Tetragonal La4Ga2N from first principles

This crystal was built from Y4Ga2N (I4/mmm) by replacing Y by La.

The geometry is from PBEsol (our DFT code, 420 eV cutoff) under symmetry constraints. Values from the hybrid HSE06 (our DFT code), the machine-learned potential PET-MAD-S 1.6 and r2SCAN (our DFT code) follow a separate relaxation.

Computing times, on virtual CPUs of a shared AMD EPYC server
Method | k-points | One run
PBEsol (our DFT code) | 8×8×8 | 47 s on 1 CPU
r2SCAN (our DFT code) | 8×8×8 | 71 s on 1 CPU
HSE06 (our DFT code) | 7×7×7 | 51 s on 8 CPUs
PET-MAD-S 1.6 | n/a | under 1 s on 1 CPU
One run is the wall time to compute the 7-atom cell from scratch, at fixed geometry with those k-points, plus any analysis of its bands, orbitals and charges, which differs between methods.

HSE06 tends to make a metal's bands too wide and its moments too large, so a GGA is often nearer to measurement. The density of states is a broadened average over interpolated bands, and can be 20% or more from the value at the Fermi level itself.

Property | Method and value
Formation energy (eV/atom) | PBEsol gives −0.689, HSE06 gives −0.756, PET-MAD-S 1.6 gives −0.801, r2SCAN gives −0.802
Volume per atom (Å³) | PBEsol gives 26.86, HSE06 gives 28.19, PET-MAD-S 1.6 gives 27.81, r2SCAN gives 28.15
Bulk modulus (GPa) | PBEsol gives 59, PET-MAD-S 1.6 gives 54
Density of states at E_F (states/eV per atom) | PBEsol gives 0.80, HSE06 gives 0.49, r2SCAN gives 0.63
Shear modulus (GPa) | PBEsol gives 17, PET-MAD-S 1.6 gives 25
Debye temperature from elasticity (K) | PBEsol gives 182, PET-MAD-S 1.6 gives 225
Highest phonon at Γ (cm⁻¹) | PBEsol gives 328, HSE06 gives 320, PET-MAD-S 1.6 gives 253

It has no band gap in PBEsol, and the states at the Fermi level are mainly La d and Ga p. It has none in HSE06 either. VdW-DF2 in the program VASP disagrees on the volume per atom, giving 30.26 Å³.

At 0 K, HSE06 finds it unstable, with imaginary vibration at the zone centre (down to 118i cm⁻¹).

The crystal is tetragonal, I4/mmm (No. 139), with a = 5.054 Å, c = 14.720 Å. Its sites are N 2a (0, 0, 0); Ga 4e (0, 0, 0.3754); La 4c (0, 1/2, 0), 4e (0, 0, 0.1707).